Monoclinic KTl2InBr4 from first principles

This crystal was derived from RbTl2InBr4 (P2/m) by replacing Rb by K.

We optimised the atoms and lattice with plane-wave r2SCAN in our DFT code, keeping the symmetry. We then ran the hybrid HSE06 (our DFT code) on the result. For comparison we relaxed it with PBEsol (our DFT code).

Computing times, on virtual CPUs of a shared Intel Xeon server
Method | k-points | One run
r2SCAN (our DFT code) | 4×6×4 | 1.9 min on 2 CPUs
PBEsol (our DFT code) | 4×6×4 | 1.9 min on 1 CPU
r2SCAN+SOC (our DFT code) | 4×6×4 | 3.2 min on 2 CPUs
TASK (VASP) | 4×6×4 | not given
HSE06 (our DFT code) | 2×3×2 | 1.9 min on 1 CPU
DD-r2SCANH (VASP) | 2×3×2 | not given
One run is the wall time to compute the 8-atom cell from scratch, at fixed geometry with those k-points, plus any analysis of its bands, orbitals and charges, which differs between methods. One run of DD-r2SCANH (VASP) leaves out the run for its permittivity.

Spin-orbit coupling is left out of the properties listed below, though the crystal holds Tl. The formation energy's elemental references include the Br2 molecule.

The crystal is monoclinic, P2/m (No. 10), with a = 8.146 Å, b = 4.697 Å, c = 8.158 Å, β = 109.4°. Its sites are Br 2m (0.246, 0, 0.751), 2n (0.245, 1/2, 0.246); K 1a (0, 0, 0); In 1f (0, 1/2, 1/2); Tl 1e (1/2, 1/2, 0), 1g (1/2, 0, 1/2). K has 6 Br at 3.29 to 3.30 Å; Tl has 6 Br at 3.34 to 3.36 Å; In has 6 Br at 3.31 to 3.32 Å.

At 0 K, r2SCAN finds a vibration that is very soft or unstable.

Property | r2SCAN | HSE06 | PBEsol
Band gap (eV) | 2.14 | 2.49 | 1.55
Formation energy (eV/atom) | −1.250 | n/a | −1.078
Volume per atom (Å³) | 36.81 | n/a | 35.00
Bulk modulus (GPa) | n/a | n/a | 19
Long-wavelength refractive index | 2.05 | n/a | 2.21
Shear modulus (GPa) | n/a | n/a | 7

In r2SCAN the gap is direct; the valence edge is mainly Br p and In s; the conduction edge is mainly Tl p and In p. TASK in the program VASP disagrees on the band gap, giving 3.55 eV. The hybrid DD-r2SCANH in the program VASP disagrees on the band gap, giving 3.28 eV.